Relaxed structures: SeS

One point defect at a time was put into SeS: S vacancy (next to 2 Se); Se vacancy (next to 2 S); O interstitial. The perfect cell has 24 atoms. Its lattice was held, and the atoms relaxed.

A neutral S vacancy (next to 2 Se) in SeS (P2), 24-atom cell, relaxed in PBE+D3(BJ) (VASP):
23
Lattice="-6.3667 3.6758 -4.7562 -6.38 3.6835 4.7737 4.127 7.1635 4.7649" pbc="T T T"
S -5.523 3.709 -3.118
S -6.767 4.427 -1.629
S -2.592 2.87 0.004
Se -4.83 6.501 -0.009
S -8.932 6.608 0.013
Se -2.769 10.076 -0.004
Se -1.124 3.64 1.507
S -3.459 7.337 1.634
Se -7.541 7.371 1.607
S -5.485 3.721 1.674
Se -5.727 10.909 1.689
S 1.639 4.386 3.085
S -6.789 4.473 3.108
Se -0.443 7.858 3.094
S -4.67 8.036 3.149
Se -2.599 4.518 3.175
Se -9.039 8.21 3.276
Se -6.925 11.537 3.59
S -0.658 6.236 4.769
Se -4.708 6.431 4.791
Se -2.643 10.003 4.786
Se -5.679 10.818 5.966
S -3.408 7.299 6.454

A neutral Se vacancy (next to 2 S) in SeS (P2), 24-atom cell, relaxed in PBE+D3(BJ) (VASP):
23
Lattice="-6.3667 3.6758 -4.7562 -6.38 3.6835 4.7737 4.127 7.1635 4.7649" pbc="T T T"
S -5.523 3.678 -3.155
S -6.618 4.365 -1.665
S -4.732 7.913 -1.637
S -2.579 2.897 0.005
Se -4.86 6.301 0.009
S -8.948 6.574 0.012
Se -1.145 3.648 1.561
Se -7.521 7.343 1.559
Se -5.429 10.949 1.577
S -5.657 3.811 1.683
S -3.528 7.217 1.654
S -4.767 7.864 3.145
S -6.8 4.415 3.172
Se -2.649 4.516 3.212
Se -9.007 8.201 3.232
Se -0.579 8.187 3.182
Se -6.93 11.815 3.214
Se -4.919 6.215 4.774
S -0.486 6.588 4.757
Se -2.768 9.94 4.774
S -6.812 10.24 4.79
S -3.566 7.171 6.403
Se -5.38 10.959 6.366

A neutral O interstitial in SeS (P2), 24-atom cell, relaxed in PBE+D3(BJ) (VASP):
25
Lattice="-6.3667 3.6758 -4.7562 -6.38 3.6835 4.7737 4.127 7.1635 4.7649" pbc="T T T"
S -5.544 3.697 -3.038
S -6.759 4.502 -1.556
S -4.648 7.97 -1.606
S -2.682 2.882 -0.051
S -9.141 6.448 -0.077
Se -4.636 6.391 0.067
Se -2.811 10.049 0.109
Se -7.654 7.103 1.439
Se -1.15 3.511 1.472
S -3.072 7.044 1.518
Se -5.502 11.148 1.643
S -5.55 3.761 1.79
O -5.623 8.187 2.583
Se -9.009 8.135 3.124
Se -2.568 4.438 3.161
S -6.854 4.488 3.236
S -4.274 7.98 3.158
Se -0.69 8.063 3.29
Se -7.108 11.771 3.296
Se -4.536 6.278 4.818
S -6.807 10.113 4.777
S -0.441 6.494 4.873
Se -2.733 10.098 4.879
Se -5.514 10.955 6.386
S -3.352 7.283 6.471
